Crystal record: La2YAlO6 (P4/mmm)

La2YAlO6 was modelled from La2FeAlO6 (P4/mmm; itself made from LaAlO3 by substitution) by replacing Fe by Y.

How was it computed?
We optimised the atoms and lattice with plane-wave PBE, keeping the symmetry. We then ran the hybrid HSE06 on the result. For comparison we relaxed it with the machine-learned potential PET-OMat-S and r2SCAN.

Computing times, on virtual CPUs of a shared Intel Xeon (Granite Rapids) server
Method | k-points | One run
PBE | 8×8×4 | 56 s on 1 CPU
r2SCAN | 8×8×4 | 40 s on 1 CPU
HSE06 | 4×4×2 | 2.8 min on 1 CPU
PET-OMat-S | n/a | under 1 s on 1 CPU
One run is the wall time to compute the 10-atom cell from scratch, at fixed geometry with those k-points, plus any analysis of its bands, orbitals and charges, which differs between methods.

A machine-learned potential finds that this structure, once disturbed, distorts and gains at least 231 meV per atom.

Where are the atoms?
The crystal is tetragonal (P4/mmm). Its primitive cell in extended XYZ format, in Å:
10
Lattice="4.1445 0 0 0 4.1445 0 0 0 7.9566" pbc="T T T"
O 2.072 0 0
O 0 2.072 0
O 0 0 2.198
O 2.072 0 3.978
O 0 2.072 3.978
O 0 0 5.758
Al 0 0 3.978
Y 0 0 0
La 2.072 2.072 2.125
La 2.072 2.072 5.832

Y has 6 O at 2.07 to 2.20 Å; Al has 6 O at 1.78 to 2.07 Å.

What is known of its stability?
At 0 K, PBE finds it unstable, with imaginary vibration at the zone centre (down to 266i cm⁻¹).

What does the calculation predict?
Property | PBE | HSE06 | PET-OMat-S | r2SCAN
Band gap (eV) | 1.88 | 3.30 | n/a | 2.28
Formation energy (eV/atom) | −3.056 | n/a | n/a | −3.370
Volume per atom (Å³) | 13.67 | n/a | 13.62 | 13.41
Harmonic-mean electron mass (m_e) | 0.820 | n/a | n/a | 0.707
Highest TO phonon at Γ (cm⁻¹) | 809 | n/a | 820 | n/a

In PBE the gap is direct; the valence edge is mainly O p; the conduction edge is mainly La d.